Crystal record: Ga2Al3N4P (R3m)

This crystal was modelled from Ga2B3N4P (R3m; itself made from BN by substitution) by replacing B by Al.

PBEsol: plane-wave DFT (VASP), gave the structure
SevenNet-l3i5: machine-learned potential, relaxed for itself

Computing times, on virtual CPUs of a shared server
Method | k-points | One run
PBEsol (VASP) | 11×11×11 | 4.1 min on 2 CPUs
r2SCAN (VASP) | 11×11×11 | 11 min on 2 CPUs
SevenNet-l3i5 | n/a | 1.3 s on 1 CPU
One run is the wall time to compute the 10-atom cell from scratch, at fixed geometry with those k-points, plus any analysis of its bands, orbitals and charges, which differs between methods.

The density of states is a broadened average over interpolated bands, and can be 20% or more from the value at the Fermi level itself. The formation energy's elemental references include orthorhombic P.

Property | Method and value
Formation energy (eV/atom) | PBEsol gives −0.812, SevenNet-l3i5 gives −0.774
Volume per atom (Å³) | PBEsol gives 12.36, SevenNet-l3i5 gives 12.51
Bulk modulus (GPa) | SevenNet-l3i5 gives 146
Density of states at E_F (states/eV per atom) | PBEsol gives 0.09

It has no band gap in PBEsol.

At 0 K, SevenNet-l3i5 finds no imaginary vibration in a supercell of 40 atoms.

The crystal is trigonal (R3m). Its primitive cell in extended XYZ format, in Å:
10
Lattice="-1.6207 2.8072 0 1.6207 2.8072 0 -1.6207 -0.9357 -13.5875" pbc="T T T"
Al 0 1.871 -13.389
Al 0 3.743 -2.263
Al -1.621 2.807 -8.334
N 0 3.743 -0.377
N -1.621 2.807 -6.438
N -1.621 0.936 -8.898
N 0 1.871 -11.505
P 0 1.871 -3.469
Ga 0 1.871 -5.802
Ga -1.621 0.936 -10.859